Tetragonal Hf2NiRh from first principles

Hf2NiRh was derived from Hf2MnRh (P4/mmm) by replacing Mn by Ni.

Method
VASP relaxed the cell in r2SCAN, with PBE PAW potentials (Ni, Rh_pv, Hf_pv), a 500 eV cutoff, Gaussian smearing of 0.1 eV. That geometry also served for the hybrid HSE06 (VASP) and RPA@r2SCAN (VASP). A copy was also relaxed with PBEsol (VASP).

Computing times, on virtual CPUs of a shared Intel Xeon server
Method | k-points | One run
r2SCAN (VASP) | 12×12×6 | 4.6 min on 2 CPUs
PBEsol (VASP) | 12×12×6 | 2.2 min on 1 CPU
r2SCAN-L (VASP) | 12×12×6 | 2.6 min on 1 CPU
HSE06 (VASP) | 10×10×6 | 11 min on 16 CPUs
RPA@r2SCAN (VASP) | n/a | 38 min on 16 CPUs
One run is the wall time to compute the 4-atom cell from scratch, at fixed geometry with those k-points, plus any analysis of its bands, orbitals and charges, which differs between methods. HSE06 (VASP) takes its exact exchange from every second k-point along each axis. The RPA's time for a cell covers about twenty starts of its program, on the primitive cell and several k-meshes, which count as one run.

The properties listed below are for a state with no moment on Ni. The RPA's numerical error is about 5 meV per atom in a crystal with a clear gap and 15 in one without, or at times three times that, so it doesn't resolve smaller differences. Its formation energies count from magnetic elements whose own energies can be 0.1 to 0.2 eV per atom off. The Fermi velocity is from interpolated bands, which at times puts it 10 to 20% too low. HSE06 tends to make a metal's bands too wide and its moments too large, so a GGA is often nearer to measurement. The density of states is a broadened average over interpolated bands, and can be 20% or more from the value at the Fermi level itself.

Structure
The crystal is tetragonal (P4/mmm). Its primitive cell in extended XYZ format, in Å:
4
Lattice="3.1942 0 0 0 3.1942 0 0 0 6.4326" pbc="T T T"
Ni 1.597 1.597 0
Rh 1.597 1.597 3.216
Hf 0 0 1.553
Hf 0 0 4.88

Properties
Property | Method and value
Formation energy (eV/atom) | r2SCAN gives −0.657, PBEsol gives −0.636, RPA@r2SCAN gives −0.606
Volume per atom (Å³) | r2SCAN gives 16.41, PBEsol gives 16.10
Bulk modulus (GPa) | PBEsol gives 179
Density of states at E_F (states/eV per atom) | r2SCAN gives 0.88, HSE06 gives 0.54, PBEsol gives 0.94
Highest phonon at Γ (cm⁻¹) | PBEsol gives 166
Mean Fermi velocity (10⁵ m/s) | r2SCAN gives 4.4, HSE06 gives 6.8, PBEsol gives 4.2

It has no band gap in r2SCAN, and the states at the Fermi level are mainly Hf d, Ni d and Rh d. It has none in HSE06 either.

Stability
At 0 K, r2SCAN finds almost no stiffness against one strain.